Crystal record: Co2NiAgAl4 (Pmm2)

This crystal was modelled from Co2NiCuAl4 (Pmm2; itself made from NiAl by substitution) by replacing Cu by Ag.

Our DFT code relaxed the cell in PBEsol, with our DFT code's soft PAW datasets, plane waves to 420 eV, Gaussian smearing of 0.1 eV. A copy was also relaxed with the hybrid HISS (our DFT code), the machine-learned potential MACE-MPA-0 and r2SCAN (our DFT code).

Computing times, on virtual CPUs of a shared AMD EPYC server
Method | k-points | One run
PBEsol (our DFT code) | 12×9×4 | 2.2 min on 1 CPU
r2SCAN (our DFT code) | 12×9×4 | 1.8 min on 1 CPU
HISS (our DFT code) | 10×7×3 | 72 s on 6 CPUs
MACE-MPA-0 | n/a | under 1 s on 1 CPU
One run is the wall time to compute the 8-atom cell from scratch, at fixed geometry with those k-points, plus any analysis of its bands, orbitals and charges, which differs between methods.

HISS tends to make a metal's bands too wide and its moments too large, so a GGA is often nearer to measurement. HISS is a doubly range-separated hybrid on PBE, with exact exchange only at middle range. The density of states is a broadened average over interpolated bands, and can be 20% or more from the value at the Fermi level itself. The spins were started parallel, and another order may lie lower.

Orthorhombic, Pmm2 (No. 25), with a = 2.876 Å, b = 4.169 Å, c = 8.350 Å
Al 1c (1/2, 0, 0.271), 1d (1/2, 1/2, 0.498), 1c (1/2, 0, 0.729), 1d (1/2, 1/2, 0.004)
Co 1b (0, 1/2, 0.254), 1a (0, 0, 0.499)
Ni 1b (0, 1/2, 0.744)
Ag 1a (0, 0, 0.001)

Property | PBEsol | HISS | MACE-MPA-0 | r2SCAN
Formation energy (eV/atom) | −0.429 | n/a | −0.412 | n/a
Spin moment per atom (μB) | 0.00 | 0.35 | n/a | 0.22
Volume per atom (Å³) | 12.52 | n/a | 12.84 | n/a
Bulk modulus (GPa) | 164 | n/a | 156 | n/a
Density of states at E_F (states/eV per atom) | 0.44 | 0.17 | n/a | 0.34
Shear modulus (GPa) | 72 | n/a | 53 | n/a

It has no band gap in PBEsol, and the states at the Fermi level are mainly Co d and Al p. It has none in HISS either. OFR2 in the program VASP has no result, as it failed a test of convergence.

At 0 K, PBEsol finds no imaginary vibration at the zone centre.